Relaxed structures: SnGe2SeTe2

In SnGe2SeTe2, one Te atom in 8 (site 1 of 2) was replaced by P or Bi. All runs used one cell of 24 atoms, in which the atoms and the lattice relaxed.

P substituting for Te (site 1 of 2) in SnGe2SeTe2 (Cm), 1 in 8, relaxed in r2SCAN:
24
Lattice="0 -8.2506 0 7.7646 -4.1253 0.0286 -0.4326 4.1253 10.1766" pbc="T T T"
Ge 3.834 -6.138 0.196
Ge 7.632 -4.125 0.152
Ge 3.834 -2.113 0.196
Ge 7.657 -8.251 0.301
Se 2.871 -8.251 1.629
Se 2.969 -4.125 1.64
Se 6.706 -10.378 1.679
Se 6.706 -6.124 1.679
Ge 4.886 -8.251 3.189
Ge 4.979 -4.125 3.222
Ge 0.902 -6.445 3.368
Ge 0.902 -1.805 3.368
Te 3.938 -6.189 4.847
Te 3.938 -2.062 4.847
P 0.044 0 4.846
Te 0.08 -4.125 4.855
Sn 2.108 0 6.562
Sn 6.275 -6.125 6.708
Sn 6.275 -2.125 6.708
Sn 2.322 -4.125 6.837
Te 5.099 0 8.528
Te 5.14 -4.125 8.647
Te 1.198 -2.029 8.63
Te 1.198 2.029 8.63

P substituting for Te (site 1 of 2) in SnGe2SeTe2 (Cm), 1 in 8, relaxed in PBEsol (doubtful: it relaxed to a cell whose proportions differ from the given one's by over 8%):
24
Lattice="0 -8.2965 0 7.1455 -4.1483 0.1671 -0.2167 4.1483 10.1639" pbc="T T T"
Ge 0.095 -4.148 0.227
Ge 7.143 -4.148 0.238
Ge 3.631 -6.093 0.3
Ge 3.631 -2.204 0.3
Se 2.491 -8.297 1.746
Se 6.086 -10.409 1.815
Se 6.086 -6.184 1.815
Se 2.601 -4.148 1.764
Ge 4.742 -8.297 3.227
Ge 1.035 -6.511 3.336
Ge 4.887 -4.148 3.318
Ge 1.035 -1.786 3.336
Te 0.062 -4.148 4.82
P -0.002 0 4.806
Te 3.611 -6.219 4.891
Te 3.611 -2.077 4.891
Sn 2.106 0 6.581
Sn 5.943 -6.115 6.779
Sn 2.338 -4.148 6.824
Sn 5.943 -2.181 6.779
Te 1.16 -2.053 8.71
Te 4.7 0 8.658
Te 1.16 2.053 8.71
Te 4.758 -4.148 8.809

Bi substituting for Te (site 1 of 2) in SnGe2SeTe2 (Cm), 1 in 8, relaxed in r2SCAN:
24
Lattice="0 -8.3296 0 7.9021 -4.1648 -0.0041 -0.4858 4.1648 10.2813" pbc="T T T"
Ge 7.761 -8.33 0.215
Ge 3.881 -6.226 0.204
Ge 7.764 -4.165 0.175
Ge 3.881 -2.103 0.204
Se 6.842 -10.394 1.611
Se 2.992 -8.33 1.607
Se 6.842 -6.265 1.611
Se 2.982 -4.165 1.622
Ge 4.966 -8.33 3.222
Ge 0.951 -6.249 3.239
Ge 0.951 -2.081 3.239
Ge 4.966 -4.165 3.277
Te 3.992 -6.259 4.884
Te 0.067 -4.165 4.866
Te 3.992 -2.07 4.884
Bi -0.04 0 4.883
Sn 6.277 -6.236 6.829
Sn 6.277 -2.094 6.829
Sn 2.248 0 6.821
Sn 2.327 -4.165 6.878
Te 5.159 -4.165 8.68
Te 1.221 -2.083 8.714
Te 5.145 0 8.693
Te 1.221 2.083 8.714

Bi substituting for Te (site 1 of 2) in SnGe2SeTe2 (Cm), 1 in 8, relaxed in PBEsol (doubtful: it relaxed to a cell whose proportions differ from the given one's by over 8%):
24
Lattice="0 -8.285 0 7.3001 -4.1425 0.1312 -0.2728 4.1425 10.3026" pbc="T T T"
Ge 0.018 -4.142 0.242
Ge 3.661 -6.188 0.287
Ge 7.279 -4.142 0.327
Ge 3.661 -2.097 0.287
Se 2.64 -8.285 1.681
Se 2.592 -4.142 1.681
Se 6.26 -10.334 1.755
Se 6.26 -6.236 1.755
Ge 1.126 -6.205 3.238
Ge 1.126 -2.08 3.238
Ge 4.772 -8.285 3.251
Ge 4.784 -4.142 3.339
Bi -0.001 0 4.849
Te 3.687 -6.224 4.919
Te 0.058 -4.142 4.851
Te 3.687 -2.061 4.919
Sn 2.312 -4.142 6.911
Sn 2.252 0 6.889
Sn 5.962 -6.184 6.956
Sn 5.962 -2.101 6.956
Te 1.166 -2.078 8.798
Te 1.166 2.078 8.798
Te 4.82 -4.142 8.861
Te 4.804 0 8.858
